Relaxed structures: CrIr3Si4

In CrIr3Si4, a fraction x of the Cr atoms was replaced by Mn. Every composition used one cell of 16 atoms with 2 of these sites, and the atoms and the lattice relaxed.

MnIr3Si4 (R3), spin-polarized, relaxed in PBEsol:
{"group": "R3", "cell": {"a": 6.626, "c": 8.05}, "sites": [["Ir", "9b", 0.0383, 0.768, 0.6181], ["Mn", "3a", 0, 0, 0.1512], ["Si", "3a", 0, 0, 0.8487], ["Si", "9b", 0.1107, 0.3967, 0.0486]]}
